Relaxed structures: Si2CGe

Films of Si2CGe with (11-20) faces were cut to different thicknesses. Each has the bulk's composition, and bare surfaces. Indices refer to the conventional cell of the ordered crystal (P3m1). The in-plane lattice was held at the bulk's, and all atoms relaxed.

Si2CGe (P3m1), relaxed in PBEsol (GPAW):
{"group": "P3m1", "cell": {"a": 3.418, "c": 11.896}, "sites": [["C", "1a", 0, 0, 0.2285], ["C", "1c", "2/3", "1/3", 0.0236], ["Ge", "1b", "1/3", "2/3", 0.7794], ["Ge", "1c", "2/3", "1/3", 0.4852], ["Si", "1a", 0, 0, 0.3881], ["Si", "1b", "1/3", "2/3", 0.981], ["Si", "1c", "2/3", "1/3", 0.1833], ["Si", "1c", "2/3", "1/3", 0.6828]]}

The (11-20) surface of Si2CGe (P3m1), 3.4 Å film, relaxed in PBEsol (GPAW):
16
Lattice="11.8932 0 0 0 5.9207 0 0 0 14.7093" pbc="T T F"
Ge 5.955 0.827 5.907
Ge 2.713 2.626 5.946
Si 3.849 0.898 7.066
Si 0.632 2.548 7.125
C 8.883 2.478 7.147
Si 9.808 0.984 7.234
C 11.599 1.029 7.153
Si 7.083 2.425 7.242
Si 9.808 3.944 7.475
Si 7.083 5.386 7.468
Si 3.849 3.858 7.644
C 11.599 3.989 7.557
C 8.883 5.438 7.562
Si 0.632 5.509 7.585
Ge 5.955 3.788 8.803
Ge 2.713 5.586 8.763

The (11-20) surface of Si2CGe (P3m1), 5.1 Å film, relaxed in PBEsol (GPAW):
24
Lattice="11.8932 0 0 0 5.9207 0 0 0 16.4187" pbc="T T F"
Ge 6.173 1.433 5.904
Ge 2.616 3.197 5.905
Si 7.177 5.294 6.654
C 11.603 0.958 6.755
Si 3.882 1.262 6.836
Si 9.827 0.781 6.921
C 8.968 5.08 6.85
Si 0.537 2.587 7.027
Si 7.178 1.676 8.209
C 9.037 2.014 8.209
Si 3.729 3.332 8.209
Ge 6.064 3.816 8.209
Si 9.627 3.89 8.209
C 11.517 3.879 8.209
Ge 2.637 5.523 8.209
Si 0.214 5.737 8.209
Si 0.537 2.587 9.392
Si 9.827 0.781 9.497
Si 3.882 1.262 9.582
C 8.968 5.08 9.568
C 11.603 0.958 9.664
Si 7.177 5.294 9.764
Ge 6.173 1.433 10.515
Ge 2.616 3.197 10.514

The (11-20) surface of Si2CGe (P3m1), 6.8 Å film, relaxed in PBEsol (GPAW):
32
Lattice="11.8932 0 0 0 5.9207 0 0 0 18.128" pbc="T T F"
Ge 6.198 1.393 5.579
Ge 2.48 3.192 5.724
Si 3.843 1.354 6.508
Si 7.169 5.418 6.697
C 11.64 0.991 6.945
C 8.964 5.189 6.984
Si 9.86 0.834 7.107
Si 0.522 2.623 7.094
Si 7.133 1.814 7.924
Si 3.78 3.346 8.008
Ge 2.813 5.634 8.026
C 9.019 2.063 8.214
Ge 6.099 3.929 8.188
Si 9.615 3.948 8.235
C 11.559 3.866 8.217
Si 0.349 5.721 8.226
C 11.559 0.906 9.911
Ge 6.099 0.968 9.94
Si 9.615 0.987 9.893
Si 0.349 2.76 9.902
C 9.019 5.023 9.914
Si 3.78 0.385 10.12
Ge 2.813 2.673 10.102
Si 7.133 4.775 10.204
Si 9.86 3.794 11.021
Si 0.522 5.583 11.034
C 8.964 2.228 11.144
C 11.64 3.952 11.183
Si 7.169 2.458 11.431
Si 3.843 4.314 11.62
Ge 2.48 0.231 12.404
Ge 6.198 4.353 12.549

The (11-20) surface of Si2CGe (P3m1), 8.5 Å film, relaxed in PBEsol (GPAW):
40
Lattice="11.8932 0 0 0 5.9207 0 0 0 19.8374" pbc="T T F"
Ge 6.263 1.506 5.591
Ge 2.408 3.276 5.706
Si 3.837 1.44 6.443
Si 7.235 5.455 6.578
C 11.645 1.037 6.969
C 8.999 5.201 7.001
Si 9.88 0.85 7.164
Si 0.545 2.648 7.165
Si 3.79 3.407 7.931
Ge 2.784 5.664 7.865
Si 7.171 1.811 7.976
Ge 6.119 3.925 7.962
C 9.046 2.06 8.337
C 11.559 3.905 8.335
Si 9.625 3.974 8.312
Si 0.337 5.784 8.3
Si 3.713 0.514 9.919
C 11.618 0.829 9.919
Si 9.65 0.927 9.919
Ge 6.062 0.988 9.919
Ge 2.679 2.664 9.919
Si 0.229 2.832 9.919
Si 7.124 4.816 9.919
C 9.05 4.905 9.919
C 9.046 2.06 11.5
C 11.559 3.905 11.502
Si 9.625 3.974 11.525
Si 0.337 5.784 11.538
Si 7.171 1.811 11.861
Si 3.79 3.407 11.907
Ge 6.119 3.925 11.876
Ge 2.784 5.664 11.972
Si 9.88 0.85 12.673
Si 0.545 2.648 12.672
C 8.999 5.201 12.836
C 11.645 1.037 12.869
Si 7.235 5.455 13.259
Si 3.837 1.44 13.394
Ge 2.408 3.276 14.131
Ge 6.263 1.506 14.247
